Relaxed structures: In5GaAs2Sb4

A uniaxial stress strained In5GaAs2Sb4 along [010]. Positive strain is tensile. Indices refer to the conventional cell of the ordered crystal (Pm). On the hexagonal axes of the simpler crystal in which Ga and In aren't told apart, [010] is of the type <11-20>. The atoms and the rest of the lattice relaxed, so that the only stress is the imposed one.

In5GaAs2Sb4 (Pm), relaxed in PBEsol (VASP):
{"group": "Pm", "cell": {"a": 7.059, "b": 4.04, "c": 10.58, "beta": 90.08}, "sites": [["As", "1a", 0.6644, 0, 0.1599], ["As", "1b", 0.17, 0.5, 0.1544], ["Ga", "1b", 0.5037, 0.5, 0.0337], ["In", "1a", 0.3278, 0, 0.3037], ["In", "1a", 0.6619, 0, 0.655], ["In", "1a", 0.9942, 0, 0.0108], ["In", "1b", 0.1717, 0.5, 0.6844], ["In", "1b", 0.8387, 0.5, 0.3151], ["Sb", "1a", 0.0111, 0, 0.5013], ["Sb", "1a", 0.3605, 0, 0.8557], ["Sb", "1b", 0.4846, 0.5, 0.4893], ["Sb", "1b", 0.8115, 0.5, 0.8368]]}

In5GaAs2Sb4 (Pm), -0.5% uniaxial strain along [010], relaxed in r2SCAN (VASP):
{"group": "Pm", "cell": {"a": 7.136, "b": 4.063, "c": 10.656, "beta": 90.18}, "sites": [["As", "1a", 0.6576, 0, 0.1556], ["As", "1b", 0.1729, 0.5, 0.1602], ["Ga", "1b", 0.4937, 0.5, 0.0283], ["In", "1a", 0.333, 0, 0.3097], ["In", "1a", 0.6667, 0, 0.6633], ["In", "1a", 0.9978, 0, 0.0176], ["In", "1b", 0.1693, 0.5, 0.6756], ["In", "1b", 0.833, 0.5, 0.3098], ["Sb", "1a", 0.0011, 0, 0.4958], ["Sb", "1a", 0.3535, 0, 0.8508], ["Sb", "1b", 0.4926, 0.5, 0.4947], ["Sb", "1b", 0.8288, 0.5, 0.8386]]}

In5GaAs2Sb4 (Pm), -0.5% uniaxial strain along [010], relaxed in PBEsol (VASP):
{"group": "Pm", "cell": {"a": 7.069, "b": 4.02, "c": 10.599, "beta": 90.05}, "sites": [["As", "1a", 0.6642, 0, 0.8403], ["As", "1b", 0.1697, 0.5, 0.8454], ["Ga", "1b", 0.5033, 0.5, 0.9662], ["In", "1a", 0.3278, 0, 0.6963], ["In", "1a", 0.6621, 0, 0.3451], ["In", "1a", 0.9943, 0, 0.9893], ["In", "1b", 0.1717, 0.5, 0.3155], ["In", "1b", 0.8385, 0.5, 0.685], ["Sb", "1a", 0.0109, 0, 0.4988], ["Sb", "1a", 0.3614, 0, 0.1441], ["Sb", "1b", 0.4842, 0.5, 0.5108], ["Sb", "1b", 0.8121, 0.5, 0.1633]]}

In5GaAs2Sb4 (Pm), +0.5% uniaxial strain along [010], relaxed in r2SCAN (VASP):
{"group": "Pm", "cell": {"a": 7.114, "b": 4.104, "c": 10.619, "beta": 90.39}, "sites": [["As", "1a", 0.6584, 0, 0.1559], ["As", "1b", 0.1738, 0.5, 0.1602], ["Ga", "1b", 0.4947, 0.5, 0.0274], ["In", "1a", 0.3337, 0, 0.3099], ["In", "1a", 0.6665, 0, 0.6636], ["In", "1a", 0.9979, 0, 0.0177], ["In", "1b", 0.1685, 0.5, 0.6753], ["In", "1b", 0.8334, 0.5, 0.3098], ["Sb", "1a", 0.0019, 0, 0.4961], ["Sb", "1a", 0.3509, 0, 0.85], ["Sb", "1b", 0.4938, 0.5, 0.4949], ["Sb", "1b", 0.8265, 0.5, 0.8393]]}

In5GaAs2Sb4 (Pm), +0.5% uniaxial strain along [010], relaxed in PBEsol (VASP):
{"group": "Pm", "cell": {"a": 7.05, "b": 4.06, "c": 10.562, "beta": 90.2}, "sites": [["As", "1a", 0.6646, 0, 0.16], ["As", "1b", 0.1702, 0.5, 0.1543], ["Ga", "1b", 0.504, 0.5, 0.0336], ["In", "1a", 0.3278, 0, 0.3037], ["In", "1a", 0.6617, 0, 0.6551], ["In", "1a", 0.9941, 0, 0.0108], ["In", "1b", 0.1716, 0.5, 0.6842], ["In", "1b", 0.8388, 0.5, 0.3151], ["Sb", "1a", 0.0113, 0, 0.5014], ["Sb", "1a", 0.3596, 0, 0.8555], ["Sb", "1b", 0.4852, 0.5, 0.4893], ["Sb", "1b", 0.8111, 0.5, 0.8369]]}

In5GaAs2Sb4 (Pm), +1% uniaxial strain along [010], relaxed in r2SCAN (VASP):
{"group": "Pm", "cell": {"a": 7.104, "b": 4.124, "c": 10.595, "beta": 90.49}, "sites": [["As", "1a", 0.6588, 0, 0.156], ["As", "1b", 0.1743, 0.5, 0.1601], ["Ga", "1b", 0.4953, 0.5, 0.027], ["In", "1a", 0.3341, 0, 0.31], ["In", "1a", 0.6664, 0, 0.6637], ["In", "1a", 0.9979, 0, 0.0176], ["In", "1b", 0.1681, 0.5, 0.6752], ["In", "1b", 0.8337, 0.5, 0.31], ["Sb", "1a", 0.0024, 0, 0.4964], ["Sb", "1a", 0.3495, 0, 0.8495], ["Sb", "1b", 0.4944, 0.5, 0.4949], ["Sb", "1b", 0.8252, 0.5, 0.8396]]}

In5GaAs2Sb4 (Pm), +1% uniaxial strain along [010], relaxed in PBEsol (VASP):
{"group": "Pm", "cell": {"a": 7.04, "b": 4.081, "c": 10.543, "beta": 90.31}, "sites": [["As", "1a", 0.665, 0, 0.1602], ["As", "1b", 0.1704, 0.5, 0.1541], ["Ga", "1b", 0.5043, 0.5, 0.0335], ["In", "1a", 0.3277, 0, 0.3037], ["In", "1a", 0.6615, 0, 0.6551], ["In", "1a", 0.9939, 0, 0.0107], ["In", "1b", 0.1716, 0.5, 0.6841], ["In", "1b", 0.8391, 0.5, 0.3153], ["Sb", "1a", 0.0116, 0, 0.5015], ["Sb", "1a", 0.359, 0, 0.8554], ["Sb", "1b", 0.4854, 0.5, 0.4893], ["Sb", "1b", 0.8105, 0.5, 0.8369]]}

In5GaAs2Sb4 (Pm), +1% uniaxial strain along [010], other dimensions held, relaxed in r2SCAN (VASP):
{"group": "Pm", "cell": {"a": 7.126, "b": 4.124, "c": 10.64, "beta": 90.27}, "sites": [["As", "1a", 0.6585, 0, 0.156], ["As", "1b", 0.1739, 0.5, 0.1601], ["Ga", "1b", 0.4952, 0.5, 0.0275], ["In", "1a", 0.3337, 0, 0.3097], ["In", "1a", 0.6663, 0, 0.6636], ["In", "1a", 0.998, 0, 0.0177], ["In", "1b", 0.1684, 0.5, 0.6752], ["In", "1b", 0.8336, 0.5, 0.3099], ["Sb", "1a", 0.0023, 0, 0.4964], ["Sb", "1a", 0.3501, 0, 0.8496], ["Sb", "1b", 0.4942, 0.5, 0.4949], ["Sb", "1b", 0.8258, 0.5, 0.8393]]}

In5GaAs2Sb4 (Pm), +1% uniaxial strain along [010], other dimensions held, relaxed in PBEsol (VASP):
{"group": "Pm", "cell": {"a": 7.059, "b": 4.081, "c": 10.58, "beta": 90.08}, "sites": [["As", "1a", 0.6648, 0, 0.1602], ["As", "1b", 0.1702, 0.5, 0.154], ["Ga", "1b", 0.5047, 0.5, 0.0339], ["In", "1a", 0.3273, 0, 0.3035], ["In", "1a", 0.6613, 0, 0.655], ["In", "1a", 0.9938, 0, 0.0106], ["In", "1b", 0.1719, 0.5, 0.6843], ["In", "1b", 0.8391, 0.5, 0.3153], ["Sb", "1a", 0.0117, 0, 0.5018], ["Sb", "1a", 0.3593, 0, 0.8555], ["Sb", "1b", 0.4853, 0.5, 0.4891], ["Sb", "1b", 0.8105, 0.5, 0.8367]]}
